Relaxed structures: SiC

In SiC, every Si atom was replaced by Ti, Sn or Ta. Each began in the structure of SiC, and the atoms and the lattice relaxed within its symmetry.

TiC (P3m1), unstable to distortion according to a learned potential, relaxed in PBE (GPAW):
{"group": "P3m1", "cell": {"a": 3.186, "c": 12.923}, "sites": [["C", "1a", 0, 0, 0.4096], ["C", "1a", 0, 0, 0.9685], ["C", "1b", "1/3", "2/3", 0.1952], ["C", "1b", "1/3", "2/3", 0.7753], ["C", "1c", "2/3", "1/3", 0.5876], ["Ti", "1a", 0, 0, 0.2584], ["Ti", "1a", 0, 0, 0.672], ["Ti", "1b", "1/3", "2/3", 0.0435], ["Ti", "1b", "1/3", "2/3", 0.4814], ["Ti", "1c", "2/3", "1/3", 0.8586]]}

SnC (P3m1), relaxed in PBE (GPAW):
{"group": "P3m1", "cell": {"a": 3.588, "c": 14.665}, "sites": [["C", "1a", 0, 0, 0.0497], ["C", "1a", 0, 0, 0.4501], ["C", "1b", "1/3", "2/3", 0.2499], ["C", "1b", "1/3", "2/3", 0.85], ["C", "1c", "2/3", "1/3", 0.65], ["Sn", "1a", 0, 0, 0.2], ["Sn", "1a", 0, 0, 0.6001], ["Sn", "1b", "1/3", "2/3", 0], ["Sn", "1b", "1/3", "2/3", 0.4001], ["Sn", "1c", "2/3", "1/3", 0.8001]]}

TaC (P3m1), relaxed in PBE (GPAW):
{"group": "P3m1", "cell": {"a": 3.458, "c": 13.602}, "sites": [["C", "1a", 0, 0, 0.0494], ["C", "1a", 0, 0, 0.4457], ["C", "1b", "1/3", "2/3", 0.2459], ["C", "1b", "1/3", "2/3", 0.8513], ["C", "1c", "2/3", "1/3", 0.6484], ["Ta", "1a", 0, 0, 0.2019], ["Ta", "1a", 0, 0, 0.6015], ["Ta", "1b", "1/3", "2/3", 0.0048], ["Ta", "1b", "1/3", "2/3", 0.3992], ["Ta", "1c", "2/3", "1/3", 0.8019]]}
